Computed properties of Mn6Fe3CoGe6 (P312)

This crystal was derived from Mn3Fe2Ge3 (P63/mcm) by replacing 25% of the Fe by Co in an ordered pattern.

Structure relaxed by PBEsol in the program VASP. Also run on that structure: r2SCAN (VASP). Relaxed separately: the machine-learned potential MACE-MPA-0.

Computing times, on virtual CPUs of a shared Intel Xeon server
Method | k-points | One run
PBEsol (VASP) | 6×6×7 | not given
r2SCAN (VASP) | 6×6×7 | not given
MACE-MPA-0 | n/a | under 1 s on 1 CPU
PBEsol+DMFT (w2dynamics) | 8×6×6 | 17 min on 16 CPUs
One run is the wall time to compute the 16-atom cell from scratch, at fixed geometry with those k-points, plus any analysis of its bands, orbitals and charges, which differs between methods. DMFT's k-points and times are for primitive cells, which can have fewer atoms, and one run covers its bands and all the iterations of its loop.

The formation energy's elemental references include antiferromagnetic fcc Mn. The density of states is a broadened average over interpolated bands, and can be 20% or more from the value at the Fermi level itself. Bulk Mn6Fe3CoGe6 was computed with parallel spins. At its relaxed geometry under PBEsol, one antiparallel start ends about 95 meV per magnetic atom higher, and no other order was tried.

data_Mn6Fe3CoGe6
_symmetry_space_group_name_H-M 'P312'
_symmetry_Int_Tables_number 149
_cell_length_a 6.973
_cell_length_b 6.973
_cell_length_c 4.792
_cell_angle_alpha 90
_cell_angle_beta 90
_cell_angle_gamma 120
loop_
_atom_site_label
_atom_site_fract_x
_atom_site_fract_y
_atom_site_fract_z
Mn1 0.2377 0.0009 0.2541
Co1 0.3333 0.6667 0
Fe1 0.6667 0.3333 0
Fe2 0.6667 0.3333 0.5
Fe3 0.3333 0.6667 0.5
Ge1 0.0015 0.6044 0.2494

Property | PBEsol | MACE-MPA-0 | r2SCAN
Formation energy (eV/atom) | −0.129 | −0.121 | n/a
Spin moment per atom (μB) | 1.39 | n/a | 1.65
Volume per atom (Å³) | 12.61 | 13.22 | n/a
Bulk modulus (GPa) | n/a | 103 | n/a
Density of states within 0.4 eV of E_F (states/eV per atom) | 0.84 | n/a | 0.52

It has no band gap in PBEsol, and the states at the Fermi level are mainly Mn d and Fe d. Dynamical mean-field theory (PBEsol+DMFT in w2dynamics; U = 7.3 eV and J = 0.88 eV on Co d; U = 6.6 eV and J = 0.82 eV on Fe d; U = 6 eV and J = 0.76 eV on Mn d) describes the paramagnet at 600 K. Such results depend on U and J. The paramagnet is a bad metal, in which d electrons of Mn scatter too strongly to form quasiparticles, so it has no mass enhancement. It has unscreened d moments of up to 2.7 μB.

At 0 K, MACE-MPA-0 finds no imaginary vibration in a supercell of 32 atoms. Its PBEsol energy of mixing from Mn3Fe2Ge3 and Mn3Co2Ge3 in the P63/mcm structure is +9 meV/atom.